Relaxed structures: SrZnO2

One point defect at a time was put into SrZnO2: O vacancy; Sr vacancy; Zn interstitial. The perfect cell has 36 atoms. Its lattice was held, and the atoms relaxed.

SrZnO2 (P3121), relaxed in r2SCAN+D3(BJ)-ATM:
{"group": "P3_121", "cell": {"a": 5.667, "c": 6.492}, "sites": [["O", "6c", 0.0981, 0.6866, 0.9463], ["Sr", "3a", 0, 0.3484, "2/3"], ["Zn", "3b", 0, 0.4057, "1/6"]]}

A neutral O vacancy in SrZnO2 (P3121), 36-atom cell, relaxed in r2SCAN:
35
Lattice="5.6812 0 6.5163 -2.8406 4.92 6.5163 -2.8406 -4.92 6.5163" pbc="T T T"
Zn -1.129 -2.001 3.202
Sr -0.921 1.644 4.245
Zn 2.329 0.008 5.478
O 1.438 -1.525 6.222
Sr -1.04 -1.663 6.472
O -2.069 0.729 6.749
O 3.624 0.437 6.935
Zn -1.143 2.359 7.37
O 0.59 2.088 8.219
O -2.221 -2.803 8.372
Sr -3.647 -0.053 8.693
Sr 1.905 0.026 8.71
Sr -0.785 -4.8 8.817
O -2.21 3.009 8.966
O 0.658 -2.079 9.12
Zn 1.617 2.884 9.734
Zn -1.101 -1.956 9.818
O 3.621 -0.517 10.504
O -2.124 -0.578 10.609
O 0.857 4.41 10.61
Sr 1.995 -3.255 10.879
Sr -1.205 1.682 10.892
O 1.281 1.449 11.122
O -1.359 -3.416 11.189
O -4.043 1.515 11.207
Zn 2.294 0.036 11.915
Zn -3.535 -0.235 12.113
O 1.592 -1.569 12.709
Sr -0.909 -1.674 13.011
Sr 1.706 3.117 12.983
O -2.069 0.471 13.404
Zn 1.702 -2.968 14.137
Zn -1.171 1.981 14.144
O 0.612 1.942 14.874
O 0.586 -2.063 15.556

A neutral O vacancy in SrZnO2 (P3121), 36-atom cell, relaxed in PBEsol:
35
Lattice="5.6527 0 6.4926 -2.8263 4.8954 6.4926 -2.8263 -4.8954 6.4926" pbc="T T T"
Zn -1.12 -1.985 3.183
Sr -0.92 1.643 4.242
O 1.46 1.499 4.657
Zn 2.313 0.007 5.46
O 1.406 -1.518 6.195
Sr -1.047 -1.645 6.436
O -2.067 0.721 6.728
O 3.612 0.41 6.92
Zn -1.133 2.345 7.35
O 0.613 2.067 8.164
O -2.188 -2.791 8.32
Sr -3.629 -0.054 8.659
Sr 1.904 0.025 8.678
Sr -0.777 -4.774 8.788
O -2.171 2.995 8.96
O 0.679 -2.059 9.11
Zn 1.607 2.872 9.69
Zn -1.092 -1.941 9.775
O 3.609 -0.499 10.463
O -2.124 -0.57 10.566
O 0.859 4.401 10.568
Sr 1.986 -3.239 10.844
Sr -1.214 1.672 10.871
O 1.249 1.445 11.081
O -4.036 1.512 11.174
Zn 2.267 0.036 11.868
Zn -3.529 -0.235 12.075
O 1.567 -1.571 12.654
Sr -0.91 -1.667 12.949
Sr 1.699 3.094 12.922
O -2.057 0.455 13.364
Zn 1.695 -2.961 14.09
Zn -1.167 1.973 14.098
O 0.627 1.929 14.803
O 0.603 -2.047 15.519

A neutral O vacancy in SrZnO2 (P3121), 36-atom cell, relaxed in r2SCAN+D3(BJ)-ATM:
35
Lattice="5.6674 0 6.492 -2.8337 4.9081 6.492 -2.8337 -4.9081 6.492" pbc="T T T"
Zn -1.128 -1.997 3.188
Sr -0.917 1.64 4.233
Zn 2.324 0.007 5.461
O 1.428 -1.52 6.199
Sr -1.04 -1.652 6.445
O -2.064 0.737 6.718
O 3.621 0.428 6.912
Zn -1.138 2.372 7.329
O 0.586 2.08 8.182
O -2.212 -2.791 8.342
Sr -3.636 -0.057 8.658
Sr 1.897 0.025 8.677
Sr -0.784 -4.783 8.789
O -2.206 3.008 8.928
O 0.662 -2.074 9.092
Zn 1.609 2.875 9.694
Zn -1.094 -1.946 9.784
O 3.614 -0.516 10.466
O -2.122 -0.578 10.575
O 0.856 4.398 10.573
Sr 1.994 -3.253 10.842
Sr -1.208 1.679 10.848
O 1.268 1.44 11.075
O -1.354 -3.407 11.151
O -4.033 1.508 11.167
Zn 2.285 0.036 11.869
Zn -3.533 -0.24 12.074
O 1.591 -1.567 12.665
Sr 1.708 3.104 12.932
Sr -0.902 -1.666 12.963
O -2.066 0.468 13.356
Zn 1.701 -2.966 14.088
Zn -1.169 1.975 14.091
O 0.612 1.93 14.817
O 0.584 -2.058 15.5

A neutral Sr vacancy in SrZnO2 (P3121), 36-atom cell, spin-polarized, relaxed in r2SCAN:
35
Lattice="5.6812 0 6.5163 -2.8406 4.92 6.5163 -2.8406 -4.92 6.5163" pbc="T T T"
Zn -1.178 -2.041 3.27
Sr -0.967 1.698 4.283
Zn 2.338 0.026 5.388
O -1.418 3.332 6.06
O 1.493 -1.477 6.189
Sr -0.951 -1.745 6.585
O -1.942 0.494 6.737
O 3.593 0.521 6.95
Zn -1.148 2.11 7.558
O -2.447 -2.416 8.431
O 0.565 2.041 8.376
Sr -3.538 -0.001 8.687
Sr 1.928 0.038 8.689
O 0.553 -1.984 8.967
O -2.41 2.376 9.001
Zn -1.13 -2.123 9.823
Zn 1.609 2.942 9.769
O 3.62 -0.524 10.428
O -2.035 -0.577 10.626
Sr 1.853 -3.231 10.775
Sr -0.986 1.687 10.897
O 1.041 4.35 10.854
O 1.478 1.469 11.158
O -1.368 -3.328 11.324
O -4.252 1.546 11.278
Zn 2.369 -0.031 11.929
Zn -3.401 0.001 12.024
O 1.459 -1.568 12.602
Sr 1.839 3.217 13.013
Sr -0.997 -1.632 13.085
O -1.884 0.624 13.093
Zn 1.637 -2.882 14.091
Zn -1.183 2.026 14.117
O 0.532 1.96 14.914
O 0.502 -1.977 15.478

A neutral Sr vacancy in SrZnO2 (P3121), 36-atom cell, spin-polarized, relaxed in PBEsol:
35
Lattice="5.6527 0 6.4926 -2.8263 4.8954 6.4926 -2.8263 -4.8954 6.4926" pbc="T T T"
Zn -1.158 -2.02 3.267
Sr -0.973 1.714 4.255
O 1.432 1.58 4.792
Zn 2.322 0.028 5.359
O -1.444 3.311 6.039
O 1.497 -1.485 6.159
Sr -0.924 -1.735 6.571
O -1.934 0.477 6.724
O 3.568 0.511 6.926
Zn -1.148 2.102 7.538
O 0.58 2.028 8.32
O -2.421 -2.41 8.374
Sr -3.506 0.001 8.658
Sr 1.924 0.04 8.658
O 0.564 -1.964 8.943
O -2.373 2.333 9.009
Zn 1.599 2.935 9.723
Zn -1.124 -2.115 9.784
O 3.615 -0.492 10.376
O -2.04 -0.579 10.589
Sr 1.854 -3.209 10.732
O 1.05 4.342 10.82
Sr -0.982 1.646 10.881
O 1.463 1.464 11.116
O -4.246 1.558 11.264
Zn 2.361 -0.034 11.884
Zn -3.403 0.002 11.986
O 1.422 -1.563 12.525
Sr -1 -1.625 13.024
Sr 1.807 3.199 12.955
O -1.883 0.611 13.06
Zn 1.625 -2.86 14.026
Zn -1.165 2 14.078
O 0.552 1.946 14.86
O 0.513 -1.942 15.424

A neutral Sr vacancy in SrZnO2 (P3121), 36-atom cell, spin-polarized, relaxed in r2SCAN+D3(BJ)-ATM:
35
Lattice="5.6674 0 6.492 -2.8337 4.9081 6.492 -2.8337 -4.9081 6.492" pbc="T T T"
Zn -1.175 -2.031 3.255
Sr -0.959 1.688 4.26
Zn 2.331 0.026 5.366
O -1.421 3.32 6.029
O 1.487 -1.473 6.167
Sr -0.947 -1.751 6.565
O -1.931 0.486 6.714
O 3.586 0.514 6.923
Zn -1.142 2.104 7.524
O 0.564 2.039 8.344
O -2.436 -2.434 8.405
Sr -3.53 -0.003 8.654
Sr 1.917 0.039 8.653
O 0.556 -1.976 8.939
O -2.403 2.382 8.96
Zn 1.607 2.936 9.734
Zn -1.124 -2.115 9.791
O 3.608 -0.519 10.385
O -2.027 -0.569 10.584
Sr 1.849 -3.222 10.738
O 1.035 4.344 10.808
Sr -0.986 1.687 10.853
O 1.469 1.466 11.119
O -4.241 1.542 11.232
O -1.367 -3.316 11.292
Zn 2.364 -0.028 11.885
Zn -3.396 -0.001 11.976
O 1.456 -1.561 12.559
Sr -0.991 -1.618 13.041
Sr 1.834 3.208 12.969
O -1.893 0.625 13.054
Zn 1.634 -2.879 14.038
Zn -1.179 2.019 14.069
O 0.535 1.948 14.857
O 0.503 -1.967 15.419

A neutral Zn interstitial in SrZnO2 (P3121), 36-atom cell, relaxed in r2SCAN:
37
Lattice="5.6812 0 6.5163 -2.8406 4.92 6.5163 -2.8406 -4.92 6.5163" pbc="T T T"
Zn -1.1 -1.911 3.024
Sr -1.002 1.435 4.127
O 1.443 1.328 4.535
Zn 2.439 0.097 5.664
O -1.012 3.109 5.804
Sr -1.014 -1.741 6.443
O 1.373 -1.36 6.357
O -2.096 0.509 6.798
Zn -2.931 -4.225 7.199
O 3.591 0.517 7.325
Zn -1.054 2.036 7.478
O 0.698 2.253 8.239
O -2.545 -2.717 8.413
Sr 1.552 -0.088 8.846
O -2.164 3.085 8.827
Sr -3.397 0.031 8.933
O 0.65 -2.464 9.035
Zn -1.113 -2.147 9.693
Zn 1.671 2.886 9.815
O -1.332 -0.374 10.221
O 3.421 -0.754 10.523
Sr 2.157 -3.254 10.741
O -3.786 1.537 10.937
Sr -1.165 1.83 10.942
O 0.937 4.356 10.856
O 1.376 1.387 11.096
Zn 2.195 -0.098 11.993
Zn -3.928 0.131 12.331
O 1.262 -1.684 12.507
Sr -1.295 -1.541 12.562
Sr 1.992 2.935 12.889
O -2.152 0.607 13.234
Zn -1.05 1.971 14.036
Zn 1.099 -2.478 14.221
O 0.721 1.899 14.735
Sr -3.311 -0.003 15.42
O 0.627 -1.702 15.855

A neutral Zn interstitial in SrZnO2 (P3121), 36-atom cell, relaxed in PBEsol:
37
Lattice="5.6527 0 6.4926 -2.8263 4.8954 6.4926 -2.8263 -4.8954 6.4926" pbc="T T T"
Zn -1.085 -1.883 3.007
Sr -0.965 1.435 4.093
O 1.446 1.321 4.506
Zn 2.435 0.085 5.624
O -1.032 3.07 5.783
O 1.356 -1.36 6.314
Sr -1.015 -1.726 6.423
O -2.108 0.488 6.807
Zn -2.9 -4.235 7.174
O 3.577 0.491 7.284
Zn -1.06 2.019 7.467
O 0.71 2.201 8.189
O -2.506 -2.707 8.37
Sr 1.612 -0.077 8.786
O -2.124 3.086 8.826
Sr -3.417 0.033 8.909
O 0.67 -2.395 9.016
Zn -1.095 -2.102 9.658
Zn 1.653 2.862 9.765
O -1.449 -0.387 10.269
O 3.42 -0.713 10.479
Sr 2.143 -3.217 10.717
O 0.968 4.356 10.797
O -3.793 1.547 10.912
Sr -1.178 1.808 10.911
O 1.324 1.376 11.053
Zn 2.18 -0.088 11.948
Zn -3.89 0.117 12.28
O 1.235 -1.675 12.438
Sr -1.303 -1.551 12.53
Sr 1.987 2.91 12.818
O -2.142 0.589 13.218
Zn -1.042 1.969 13.987
Zn 1.116 -2.475 14.147
O 0.733 1.903 14.672
Sr -3.295 0.022 15.377
O 0.632 -1.726 15.79

A neutral Zn interstitial in SrZnO2 (P3121), 36-atom cell, relaxed in r2SCAN+D3(BJ)-ATM:
37
Lattice="5.6674 0 6.492 -2.8337 4.9081 6.492 -2.8337 -4.9081 6.492" pbc="T T T"
Zn -1.104 -1.906 3.002
Sr -1.011 1.416 4.113
O 1.429 1.326 4.525
Zn 2.428 0.107 5.663
O -1.003 3.106 5.77
O 1.354 -1.346 6.346
Sr -1.021 -1.741 6.413
O -2.083 0.512 6.76
Zn -2.929 -4.214 7.181
O 3.577 0.509 7.325
Zn -1.046 2.036 7.443
O 0.701 2.268 8.205
O -2.545 -2.702 8.387
Sr 1.492 -0.095 8.838
O -2.164 3.091 8.781
Sr -3.368 0.027 8.895
O 0.65 -2.493 9.008
Zn -1.112 -2.149 9.658
Zn 1.672 2.883 9.784
O -1.255 -0.351 10.132
O 3.397 -0.771 10.487
Sr 2.163 -3.263 10.7
O 0.925 4.339 10.832
O -3.763 1.528 10.886
Sr -1.16 1.845 10.9
O 1.373 1.384 11.057
Zn 2.179 -0.103 11.954
Zn -3.924 0.133 12.285
O 1.256 -1.692 12.465
Sr -1.285 -1.529 12.507
Sr 1.991 2.931 12.842
O -2.143 0.609 13.167
Zn -1.042 1.968 13.98
Zn 1.08 -2.474 14.182
O 0.728 1.876 14.67
Sr -3.292 -0.005 15.359
O 0.629 -1.678 15.811
